Trigonal NaBrI6 from first principles

NaBrI6 was modelled from CsBrCl6 (C2/m) by replacing Cl by I, then replacing Cs by K, then replacing K by Na.

Method
Structure relaxed by PBEsol in the program GPAW. Also run on that structure: the hybrid HSE06 (VASP). Relaxed separately: the machine-learned potential PET-OMat-S.

Computing times, on virtual CPUs of a shared AMD EPYC server
Method | k-points | One run
PBEsol (GPAW) | 4×4×4 | 98 s on 2 CPUs
r2SCAN (Quantum ESPRESSO) | 4×4×4 | not given
DD-RSH-CAM (VASP) | 2×2×2 | not given
HSE06 (VASP) | 2×2×2 | not given
PET-OMat-S | n/a | under 1 s on 1 CPU
One run is the wall time to compute the 8-atom cell from scratch, at fixed geometry with those k-points, plus any analysis of its bands, orbitals and charges, which differs between methods. One run of DD-RSH-CAM (VASP) leaves out the run for its permittivity. Semilocal runs correct the energies, forces and stresses of HSE06 (VASP) for a coarse k-mesh, and a single run's time leaves them out.

A machine-learned potential finds that this structure, once disturbed, distorts and gains at least 13 meV per atom. Spin-orbit coupling is left out of the properties listed below, though the crystal holds I. The formation energy's elemental references include the Br2 molecule and the I2 molecule. The HSE06 k-mesh is coarse, which can put its gap about 0.05 eV off.

Structure
The crystal is trigonal (R-3m). Its primitive cell in POSCAR format:
NaBrI6
1.0
4.4054 -6.2481 -0.8711
4.4054 6.2481 -0.8711
-2.8726 0 7.1382
I Br Na
6 1 1
Direct
0.1537 0.1537 0.5011
0.8463 0.8463 0.4989
0.8463 0.4989 0.8463
0.1537 0.5011 0.1537
0.5011 0.1537 0.1537
0.4989 0.8463 0.8463
0.5 0.5 0.5
0 0 0

Stability
At 0 K, PBEsol finds no imaginary vibration at the zone centre, though PET-OMat-S finds it unstable, with imaginary vibration at the zone centre (down to 54i cm⁻¹).

Properties
Property | Method and value
Band gap (eV) | PBEsol gives 0.83, HSE06 gives 1.97
Formation energy (eV/atom) | PBEsol gives −0.589, PET-OMat-S gives −0.505
Volume per atom (Å³) | PBEsol gives 45.21, PET-OMat-S gives 48.96
Bulk modulus (GPa) | PBEsol gives 14, PET-OMat-S gives 12

In PBEsol the gap is indirect; the valence edge is mainly I p; the conduction edge is mainly I p. Local-orbital LDA in the program SIESTA has no result, as it relaxes the parent to another structure. r2SCAN in the program VASP has no result, as it relaxes the parent to another structure.